Relaxed structures: Ga2NAs

One point defect at a time was put into Ga2NAs: N vacancy; Ga vacancy; As vacancy. The perfect cell has 32 atoms. Its lattice was held, and the atoms relaxed.

A neutral N vacancy in Ga2NAs (P-4m2), 32-atom cell, relaxed in PBEsol (VASP):
{"group": "I222", "cell": {"a": 10.153, "b": 10.169, "c": 10.169}, "sites": [["As", "8k", 0.2227, 0.2747, 0.4949], ["As", "8k", 0.2422, 0.0015, 0.7367], ["Ga", "8k", 0.0749, 0.392, 0.3428], ["Ga", "8k", 0.0888, 0.1315, 0.6247], ["Ga", "8k", 0.1024, 0.1213, 0.1204], ["Ga", "8k", 0.111, 0.3677, 0.8888], ["N", "2a", 0, 0, 0], ["N", "2c", 0, 0, 0.5], ["N", "2d", 0, 0.5, 0], ["N", "8k", 0.0024, 0.2482, 0.7716]]}

A neutral Ga vacancy in Ga2NAs (P-4m2), 32-atom cell, relaxed in PBEsol (VASP):
{"group": "Fmm2", "cell": {"a": 14.381, "b": 14.381, "c": 10.153}, "sites": [["As", "8d", 0.089, 0, 0.3896], ["As", "8d", 0.1325, 0, 0.8686], ["As", "16e", 0.1269, 0.2482, 0.3746], ["Ga", "4a", 0, 0, 0.019], ["Ga", "8b", 0.25, 0.25, 0.0305], ["Ga", "8c", 0, 0.243, 0.0259], ["Ga", "8d", 0.2403, 0, 0.5296], ["Ga", "16e", 0.1193, 0.1281, 0.7168], ["Ga", "16e", 0.1224, 0.1193, 0.2233], ["N", "8c", 0, 0.1197, 0.1192], ["N", "8c", 0, 0.1481, 0.6327], ["N", "16e", 0.2498, 0.1227, 0.1259]]}

A neutral As vacancy in Ga2NAs (P-4m2), 32-atom cell, relaxed in PBEsol (VASP):
{"group": "I-42m", "cell": {"a": 10.169, "c": 10.153}, "sites": [["As", "2b", 0, 0, 0.5], ["As", "4c", 0, 0.5, 0], ["As", "8i", 0.2253, 0.2253, 0.9959], ["Ga", "8i", 0.0906, 0.0906, 0.8393], ["Ga", "8i", 0.1357, 0.1357, 0.3587], ["Ga", "16j", 0.1264, 0.3728, 0.6552], ["N", "16j", 0.0048, 0.2512, 0.2566]]}
